Relaxed structures: B4N3P

In B4N3P, every P atom was replaced by As or Sb. Each began in the structure of B4N3P, and the atoms and the lattice relaxed within its symmetry.

B4N3P (Imm2), unstable to distortion according to a learned potential, relaxed in PBE+D3(BJ) (VASP):
{"group": "Imm2", "cell": {"a": 2.671, "b": 13.17, "c": 4.726}, "sites": [["B", "2a", 0, 0, 0.5407], ["B", "2b", 0, 0.5, 0.4542], ["B", "4d", 0, 0.2491, 0.1682], ["N", "2b", 0, 0.5, 0.1614], ["N", "4d", 0, 0.2496, 0.8342], ["P", "2a", 0, 0, 0.1724]]}

B4N3As (Imm2), unstable to distortion according to a learned potential, relaxed in PBE+D3(BJ) (VASP):
{"group": "Imm2", "cell": {"a": 2.718, "b": 13.242, "c": 4.83}, "sites": [["As", "2a", 0, 0, 0.8267], ["B", "2a", 0, 0, 0.4523], ["B", "2b", 0, 0.5, 0.5579], ["B", "4d", 0, 0.249, 0.8294], ["N", "2b", 0, 0.5, 0.8417], ["N", "4d", 0, 0.2495, 0.1647]]}

B4N3As (Imm2), held on the lattice of B4N3P, relaxed in PBE+D3(BJ) (VASP):
{"group": "Imm2", "cell": {"a": 2.671, "b": 13.17, "c": 4.726}, "sites": [["As", "2a", 0, 0, 0.8247], ["B", "2a", 0, 0, 0.4503], ["B", "2b", 0, 0.5, 0.5574], ["B", "4d", 0, 0.249, 0.8309], ["N", "2b", 0, 0.5, 0.8427], ["N", "4d", 0, 0.2495, 0.1649]]}
